Relaxed structures: In2GaAlO6

Biaxial strain was applied to In2GaAlO6 in the (0001) plane. Positive strain is tensile. The atoms and the rest of the lattice relaxed, so that the only stress is the imposed one.

In2GaAlO6 (P-6m2), -0.75% biaxial strain in the (0001) plane, relaxed in PBEsol (Quantum ESPRESSO):
{"group": "P-6m2", "cell": {"a": 3.264, "c": 12.042}, "sites": [["Al", "1a", 0, 0, 0], ["Ga", "1d", "1/3", "2/3", 0.5], ["In", "2i", "2/3", "1/3", 0.246], ["O", "1e", "2/3", "1/3", 0], ["O", "1f", "2/3", "1/3", 0.5], ["O", "2g", 0, 0, 0.1563], ["O", "2h", "1/3", "2/3", 0.3355]]}

In2GaAlO6 (P-6m2), -1.5% biaxial strain in the (0001) plane, relaxed in PBEsol (Quantum ESPRESSO):
{"group": "P-6m2", "cell": {"a": 3.24, "c": 12.122}, "sites": [["Al", "1a", 0, 0, 0], ["Ga", "1d", "1/3", "2/3", 0.5], ["In", "2i", "2/3", "1/3", 0.2459], ["O", "1e", "2/3", "1/3", 0], ["O", "1f", "2/3", "1/3", 0.5], ["O", "2g", 0, 0, 0.1558], ["O", "2h", "1/3", "2/3", 0.336]]}

In2GaAlO6 (P-6m2), -2.25% biaxial strain in the (0001) plane, relaxed in PBEsol (Quantum ESPRESSO):
{"group": "P-6m2", "cell": {"a": 3.215, "c": 12.199}, "sites": [["Al", "1a", 0, 0, 0], ["Ga", "1d", "1/3", "2/3", 0.5], ["In", "2i", "2/3", "1/3", 0.2459], ["O", "1e", "2/3", "1/3", 0], ["O", "1f", "2/3", "1/3", 0.5], ["O", "2g", 0, 0, 0.1552], ["O", "2h", "1/3", "2/3", 0.3365]]}

In2GaAlO6 (P-6m2), -2.25% biaxial strain in the (0001) plane, other dimensions held, relaxed in PBEsol (Quantum ESPRESSO):
{"group": "P-6m2", "cell": {"a": 3.215, "c": 11.961}, "sites": [["Al", "1a", 0, 0, 0], ["Ga", "1d", "1/3", "2/3", 0.5], ["In", "2i", "2/3", "1/3", 0.246], ["O", "1e", "2/3", "1/3", 0], ["O", "1f", "2/3", "1/3", 0.5], ["O", "2g", 0, 0, 0.1558], ["O", "2h", "1/3", "2/3", 0.3361]]}
